Relaxed structures: Ti2CdPb

One point defect at a time was put into Ti2CdPb: Ti-on-Cd antisite; Pb vacancy; Cd interstitial. The perfect cell has 32 atoms. Its lattice was held, and the atoms relaxed.

A neutral Ti-on-Cd antisite in Ti2CdPb (I4/mmm), 32-atom cell, relaxed in PBE:
32
Lattice="0 8.5086 0 6.1041 0 6.1041 6.1041 0 -6.1041" pbc="T T T"
Cd 6.002 0 -3.234
Pb 9.047 0 -3.002
Pb 6.214 4.254 -3.027
Ti 4.582 2.129 -1.567
Ti 7.621 2.136 -1.576
Ti 4.582 6.38 -1.567
Ti 7.621 6.372 -1.576
Pb 2.937 0 -0.152
Pb 6.226 0 -0.182
Pb 9.071 4.254 -0.169
Cd 9.278 0 0.042
Cd 3.13 4.254 0.047
Cd 6.003 4.254 0.042
Ti 1.472 2.047 1.429
Ti 10.705 2.189 1.443
Ti 10.705 6.32 1.443
Ti 1.472 6.461 1.429
Ti 4.592 1.997 1.453
Ti 7.611 2.129 1.463
Ti 7.611 6.38 1.463
Ti 4.592 6.512 1.453
Cd 9.248 0 2.9
Cd 3.14 4.254 2.904
Cd 5.997 4.254 2.914
Pb 6.196 0 3.108
Pb 9.051 4.254 3.098
Ti 7.602 2.074 4.547
Ti 7.602 6.434 4.547
Ti 4.616 2.047 4.572
Ti 4.616 6.461 4.572
Pb 6.209 4.254 5.939
Ti 6.087 0 6.062

A neutral Pb vacancy in Ti2CdPb (I4/mmm), 32-atom cell, relaxed in PBE:
{"group": "Pmm2", "cell": {"a": 8.509, "b": 8.633, "c": 8.633}, "sites": [["Cd", "1b", 0, 0.5, 0.5202], ["Cd", "1b", 0, 0.5, 0.9895], ["Cd", "1c", 0.5, 0, 0.018], ["Cd", "1c", 0.5, 0, 0.4888], ["Cd", "2g", 0, 0.2536, 0.7431], ["Cd", "2h", 0.5, 0.2363, 0.2528], ["Pb", "1a", 0, 0, 0.9878], ["Pb", "1d", 0.5, 0.5, 0.0234], ["Pb", "1d", 0.5, 0.5, 0.487], ["Pb", "2g", 0, 0.2493, 0.272], ["Pb", "2h", 0.5, 0.2327, 0.7567], ["Ti", "2e", 0.2393, 0, 0.2565], ["Ti", "2e", 0.2438, 0, 0.7471], ["Ti", "2f", 0.2421, 0.5, 0.2534], ["Ti", "2f", 0.2607, 0.5, 0.7575], ["Ti", "4i", 0.2452, 0.2506, 0.0045], ["Ti", "4i", 0.2513, 0.2492, 0.5059]]}

A neutral Cd interstitial in Ti2CdPb (I4/mmm), 32-atom cell, relaxed in PBE:
33
Lattice="0 8.5086 0 6.1041 0 6.1041 6.1041 0 -6.1041" pbc="T T T"
Ti 7.501 2.055 -4.528
Ti 7.25 6.494 -4.438
Cd 5.983 0.126 -3.233
Pb 6.232 4.219 -2.984
Pb 2.988 4.279 -2.984
Pb 9.074 8.498 -2.998
Ti 4.778 6.494 -1.966
Ti 4.688 2.055 -1.715
Ti 7.643 2.134 -1.573
Ti 10.635 2.203 -1.57
Ti 7.652 6.407 -1.565
Ti 10.647 6.38 -1.49
Pb 2.887 0.208 -0.225
Pb 9.027 4.257 -0.189
Pb 0.128 4.279 -0.124
Pb 6.218 8.498 -0.142
Cd 9.219 0.066 0.003
Cd 12.053 0.056 0.017
Cd 3.159 3.449 0.047
Cd 5.92 4.333 0.031
Cd 3.225 5.977 0.113
Ti 7.646 2.203 1.419
Ti 10.644 2.3 1.428
Ti 10.608 6.271 1.392
Ti 7.726 6.38 1.43
Ti 4.714 1.872 1.602
Ti 4.985 6.672 1.873
Cd 9.233 0.056 2.837
Cd 3.143 4.333 2.808
Cd 5.991 4.217 2.879
Pb 6.29 0.143 3.178
Ti 7.4 6.382 4.288
Ti 7.516 2.213 4.405
